Relaxed structures: W2NbCrN4

The amount of S in W2NbCrN4 was varied, by putting it in place of one N atom (site 6 of 8) in cells of 48 and 16 atoms. In each cell the atoms and the lattice relaxed.

W2NbCrN4 (P3m1), relaxed in LDA (VASP):
{"group": "P3m1", "cell": {"a": 2.821, "c": 22.24}, "sites": [["Cr", "1a", 0, 0, 0.3782], ["Cr", "1a", 0, 0, 0.7461], ["N", "1b", "1/3", "2/3", 0.0637], ["N", "1b", "1/3", "2/3", 0.1947], ["N", "1b", "1/3", "2/3", 0.5666], ["N", "1b", "1/3", "2/3", 0.6891], ["N", "1c", "2/3", "1/3", 0.3231], ["N", "1c", "2/3", "1/3", 0.4356], ["N", "1c", "2/3", "1/3", 0.8039], ["N", "1c", "2/3", "1/3", 0.9248], ["Nb", "1a", 0, 0, 0.1282], ["Nb", "1a", 0, 0, 0.9967], ["W", "1a", 0, 0, 0.2582], ["W", "1a", 0, 0, 0.4983], ["W", "1a", 0, 0, 0.628], ["W", "1a", 0, 0, 0.8649]]}

S substituting for N (site 6 of 8) in W2NbCrN4 (P3m1), 4.17% S, relaxed in r2SCAN (our DFT code):
{"group": "P31m", "cell": {"a": 4.955, "c": 22.578}, "sites": [["Cr", "3c", 0, 0.5998, 0.2507], ["Cr", "3c", 0, 0.667, 0.6229], ["N", "1a", 0, 0, 0.0722], ["N", "1a", 0, 0, 0.5662], ["N", "1a", 0, 0, 0.6781], ["N", "2b", "1/3", "2/3", 0.0699], ["N", "2b", "1/3", "2/3", 0.1926], ["N", "2b", "1/3", "2/3", 0.5658], ["N", "2b", "1/3", "2/3", 0.678], ["N", "3c", 0, 0.3333, 0.8058], ["N", "3c", 0, 0.3337, 0.9338], ["N", "3c", 0, 0.3346, 0.4352], ["N", "3c", 0, 0.3421, 0.3175], ["Nb", "3c", 0, 0.6665, 0], ["Nb", "3c", 0, 0.6667, 0.8704], ["S", "1a", 0, 0, 0.2097], ["W", "3c", 0, 0.6593, 0.1302], ["W", "3c", 0, 0.6666, 0.7421], ["W", "3c", 0, 0.6671, 0.3749], ["W", "3c", 0, 0.668, 0.5035]]}

S substituting for N (site 6 of 8) in W2NbCrN4 (P3m1), 4.17% S, relaxed in PBEsol (our DFT code):
{"group": "P31m", "cell": {"a": 4.933, "c": 22.423}, "sites": [["Cr", "3c", 0, 0.5975, 0.2506], ["Cr", "3c", 0, 0.6671, 0.6228], ["N", "1a", 0, 0, 0.0715], ["N", "1a", 0, 0, 0.5661], ["N", "1a", 0, 0, 0.6782], ["N", "2b", "1/3", "2/3", 0.0693], ["N", "2b", "1/3", "2/3", 0.1931], ["N", "2b", "1/3", "2/3", 0.5657], ["N", "2b", "1/3", "2/3", 0.6781], ["N", "3c", 0, 0.3333, 0.806], ["N", "3c", 0, 0.3337, 0.9342], ["N", "3c", 0, 0.3348, 0.4357], ["N", "3c", 0, 0.3419, 0.3171], ["Nb", "3c", 0, 0.6665, 0.0001], ["Nb", "3c", 0, 0.6667, 0.8706], ["S", "1a", 0, 0, 0.2099], ["W", "3c", 0, 0.6595, 0.13], ["W", "3c", 0, 0.6667, 0.7422], ["W", "3c", 0, 0.6672, 0.3748], ["W", "3c", 0, 0.6681, 0.5034]]}

S substituting for N (site 6 of 8) in W2NbCrN4 (P3m1), 12.5% S, relaxed in r2SCAN (our DFT code):
16
Lattice="2.8697 0 0 -1.4349 2.4852 0 0 0 23.0983" pbc="T T T"
Nb 0 0 0.17
N 0 1.657 1.669
Nb 0 0 3.092
N 0 1.657 4.554
W 0 0 5.987
N 1.435 0.828 7.43
Cr 0 0 8.669
N 1.435 0.828 9.961
W 0 0 11.361
N 0 1.657 12.911
W 0 0 14.27
N 0 1.657 15.656
Cr 0 0 16.85
S 1.435 0.828 18.587
W 0 0 20.361
N 1.435 0.828 21.711

S substituting for N (site 6 of 8) in W2NbCrN4 (P3m1), 12.5% S, relaxed in PBEsol (our DFT code):
16
Lattice="2.8532 0 0 -1.4266 2.4709 0 0 0 22.9745" pbc="T T T"
Nb 0 0 0.169
N 0 1.647 1.655
Nb 0 0 3.072
N 0 1.647 4.527
W 0 0 5.952
N 1.427 0.824 7.388
Cr 0 0 8.621
N 1.427 0.824 9.909
W 0 0 11.297
N 0 1.647 12.83
W 0 0 14.189
N 0 1.647 15.575
Cr 0 0 16.768
S 1.427 0.824 18.482
W 0 0 20.258
N 1.427 0.824 21.615

S substituting for N (site 6 of 8) in W2NbCrN4 (P3m1), 12.5% S, relaxed in LDA (VASP):
16
Lattice="2.8476 0 0 -1.4238 2.4661 0 0 0 22.8998" pbc="T T T"
Nb 0 0 0.164
N 0 1.644 1.652
Nb 0 0 3.077
N 0 1.644 4.545
W 0 0 5.955
N 1.424 0.822 7.381
Cr 0 0 8.604
N 1.424 0.822 9.882
W 0 0 11.261
N 0 1.644 12.777
W 0 0 14.134
N 0 1.644 15.517
Cr 0 0 16.696
S 1.424 0.822 18.402
W 0 0 20.177
N 1.424 0.822 21.525
